Relaxed structures: Mg2Ge

In Mg2Ge, one Ge atom in 8 was replaced by P, As or Sb. All runs used one cell of 24 atoms, in which the atoms and the lattice relaxed.

P substituting for Ge in Mg2Ge (Fm-3m), 1 in 8, relaxed in PBEsol (Quantum ESPRESSO):
{"group": "Fm-3m", "cell": {"a": 12.675}, "sites": [["Ge", "4b", 0, 0, 0.5], ["Ge", "24d", 0, 0.25, 0.25], ["Mg", "32f", 0.1248, 0.1248, 0.3752], ["Mg", "32f", 0.1265, 0.1265, 0.1265], ["P", "4a", 0, 0, 0]]}

As substituting for Ge in Mg2Ge (Fm-3m), 1 in 8, relaxed in PBEsol (Quantum ESPRESSO):
{"group": "Fm-3m", "cell": {"a": 12.723}, "sites": [["As", "4a", 0, 0, 0], ["Ge", "4b", 0, 0, 0.5], ["Ge", "24d", 0, 0.25, 0.25], ["Mg", "32f", 0.1247, 0.1247, 0.3753], ["Mg", "32f", 0.128, 0.128, 0.128]]}

Sb substituting for Ge in Mg2Ge (Fm-3m), 1 in 8, relaxed in PBEsol (Quantum ESPRESSO):
{"group": "Fm-3m", "cell": {"a": 12.818}, "sites": [["Ge", "4b", 0, 0, 0.5], ["Ge", "24d", 0, 0.25, 0.25], ["Mg", "32f", 0.124, 0.124, 0.376], ["Mg", "32f", 0.1318, 0.1318, 0.1318], ["Sb", "4a", 0, 0, 0]]}
